Relaxed structures: GeSb4Te7

Biaxial strain was applied to GeSb4Te7 in the (0001) plane. Positive strain is tensile. Indices refer to the conventional cell of the ordered crystal (P-3m1). The atoms and the rest of the lattice relaxed, so that the only stress is the imposed one.

GeSb4Te7 (P-3m1), -1.2% biaxial strain in the (0001) plane, relaxed in rVV10:
{"group": "P-3m1", "cell": {"a": 4.325, "c": 24.255}, "sites": [["Ge", "1b", 0, 0, 0.5], ["Sb", "2d", "1/3", "2/3", 0.0841], ["Sb", "2d", "1/3", "2/3", 0.3435], ["Te", "1a", 0, 0, 0], ["Te", "2c", 0, 0, 0.2718], ["Te", "2d", "1/3", "2/3", 0.5715], ["Te", "2d", "1/3", "2/3", 0.8438]]}

GeSb4Te7 (P-3m1), +1.2% biaxial strain in the (0001) plane, relaxed in rVV10:
{"group": "P-3m1", "cell": {"a": 4.43, "c": 23.635}, "sites": [["Ge", "1b", 0, 0, 0.5], ["Sb", "2d", "1/3", "2/3", 0.0845], ["Sb", "2d", "1/3", "2/3", 0.3425], ["Te", "1a", 0, 0, 0], ["Te", "2c", 0, 0, 0.2707], ["Te", "2d", "1/3", "2/3", 0.572], ["Te", "2d", "1/3", "2/3", 0.8433]]}

GeSb4Te7 (P-3m1), +2.4% biaxial strain in the (0001) plane, relaxed in rVV10:
{"group": "P-3m1", "cell": {"a": 4.483, "c": 23.335}, "sites": [["Ge", "1b", 0, 0, 0.5], ["Sb", "2d", "1/3", "2/3", 0.0848], ["Sb", "2d", "1/3", "2/3", 0.342], ["Te", "1a", 0, 0, 0], ["Te", "2c", 0, 0, 0.2703], ["Te", "2d", "1/3", "2/3", 0.5722], ["Te", "2d", "1/3", "2/3", 0.8431]]}

GeSb4Te7 (P-3m1), +2.4% biaxial strain in the (0001) plane, other dimensions held, relaxed in rVV10:
{"group": "P-3m1", "cell": {"a": 4.483, "c": 23.941}, "sites": [["Ge", "1b", 0, 0, 0.5], ["Sb", "2d", "1/3", "2/3", 0.0838], ["Sb", "2d", "1/3", "2/3", 0.3436], ["Te", "1a", 0, 0, 0], ["Te", "2c", 0, 0, 0.2732], ["Te", "2d", "1/3", "2/3", 0.5715], ["Te", "2d", "1/3", "2/3", 0.8454]]}
